Trigonal Tl2HfCl3I3 from first principles

This crystal was built from Tl2SnCl3I3 (R3m; itself made from Tl2TeCl6 by substitution) by replacing Sn by Hf.

How was it computed?
Structure relaxed by rev-vdW-DF2 in the program VASP. Also run on that structure: the hybrid PBE0 (VASP) and r2SCAN+rVV10 (VASP).

Computing times, on virtual CPUs of a shared server
Method | k-points | One run
rev-vdW-DF2 (VASP) | 4×4×4 | 2.6 min on 2 CPUs
r2SCAN+rVV10 (VASP) | 4×4×4 | 6.8 min on 2 CPUs
PBE0 (VASP) | 2×2×2 | 6.6 min on 2 CPUs
One run is the wall time to compute the 9-atom cell from scratch, at fixed geometry with those k-points, plus any analysis of its bands, orbitals and charges, which differs between methods.

A machine-learned potential finds that this structure, once disturbed, distorts and gains at least 31 meV per atom. Spin-orbit coupling is left out of the properties listed below, though the crystal holds I and Tl. The formation energy's elemental references include the I2 molecule.

Where are the atoms?
The crystal is trigonal (R3m). Its primitive cell in JSON:
{"lattice_angstrom": [[3.8678, 2.2331, 5.9955], [-3.8678, 2.2331, 5.9955], [0.0, -4.4661, 5.9955]], "species": ["Cl", "Cl", "Cl", "Hf", "I", "I", "I", "Tl", "Tl"], "fractional": [[0.7627, 0.2217, 0.7627], [0.2217, 0.7627, 0.7627], [0.7627, 0.7627, 0.2217], [0.9861, 0.9861, 0.9861], [0.7499, 0.2529, 0.2529], [0.2529, 0.7499, 0.2529], [0.2529, 0.2529, 0.7499], [0.2634, 0.2634, 0.2634], [0.7478, 0.7478, 0.7478]]}

What does the calculation predict?
Property | Method and value
Band gap (eV) | rev-vdW-DF2 gives 2.25, PBE0 gives 3.99, r2SCAN+rVV10 gives 2.65
Formation energy (eV/atom) | rev-vdW-DF2 gives −1.363
Volume per atom (Å³) | rev-vdW-DF2 gives 34.52
Harmonic-mean hole mass (m_e) | rev-vdW-DF2 gives 0.66

In rev-vdW-DF2 the gap is indirect; the valence edge is mainly I p.